Relaxed structures: AlBAsSb

In AlBAsSb, every B atom was replaced by Ga or In. Each began in the structure of AlBAsSb, and the atoms and the lattice relaxed within its symmetry.

AlBAsSb (R3m), relaxed in r2SCAN (VASP):
{"group": "R3m", "cell": {"a": 3.87, "c": 19.67}, "sites": [["Al", "3a", 0, 0, 0.0077], ["As", "3a", 0, 0, 0.1322], ["B", "3a", 0, 0, 0.4971], ["Sb", "3a", 0, 0, 0.613]]}

AlBAsSb (R3m), relaxed in PBEsol (VASP):
{"group": "R3m", "cell": {"a": 3.779, "c": 19.981}, "sites": [["Al", "3a", 0, 0, 0.99], ["As", "3a", 0, 0, 0.867], ["B", "3a", 0, 0, 0.5034], ["Sb", "3a", 0, 0, 0.3896]]}

AlBAsSb (R3m), relaxed in OFR2 (VASP):
{"group": "R3m", "cell": {"a": 3.854, "c": 19.664}, "sites": [["Al", "3a", 0, 0, 0.992], ["As", "3a", 0, 0, 0.8675], ["B", "3a", 0, 0, 0.5031], ["Sb", "3a", 0, 0, 0.3873]]}

AlBAsSb (R3m), relaxed in r2SCAN+rVV10 (VASP):
{"group": "R3m", "cell": {"a": 3.851, "c": 19.675}, "sites": [["Al", "3a", 0, 0, 0.0081], ["As", "3a", 0, 0, 0.1323], ["B", "3a", 0, 0, 0.497], ["Sb", "3a", 0, 0, 0.6126]]}

AlGaAsSb (R3m), relaxed in r2SCAN (VASP):
{"group": "R3m", "cell": {"a": 4.197, "c": 20.558}, "sites": [["Al", "3a", 0, 0, 0.0053], ["As", "3a", 0, 0, 0.1249], ["Ga", "3a", 0, 0, 0.4954], ["Sb", "3a", 0, 0, 0.6244]]}

AlGaAsSb (R3m), relaxed in OFR2 (VASP):
{"group": "R3m", "cell": {"a": 4.172, "c": 20.461}, "sites": [["Al", "3a", 0, 0, 0.0053], ["As", "3a", 0, 0, 0.1252], ["Ga", "3a", 0, 0, 0.4954], ["Sb", "3a", 0, 0, 0.6241]]}

AlGaAsSb (R3m), relaxed in r2SCAN+rVV10 (VASP):
{"group": "R3m", "cell": {"a": 4.183, "c": 20.509}, "sites": [["Al", "3a", 0, 0, 0.0054], ["As", "3a", 0, 0, 0.125], ["Ga", "3a", 0, 0, 0.4954], ["Sb", "3a", 0, 0, 0.6242]]}

AlInAsSb (R3m), relaxed in r2SCAN (VASP):
{"group": "R3m", "cell": {"a": 4.348, "c": 21.191}, "sites": [["Al", "3a", 0, 0, 0.0048], ["As", "3a", 0, 0, 0.1205], ["In", "3a", 0, 0, 0.4955], ["Sb", "3a", 0, 0, 0.6292]]}
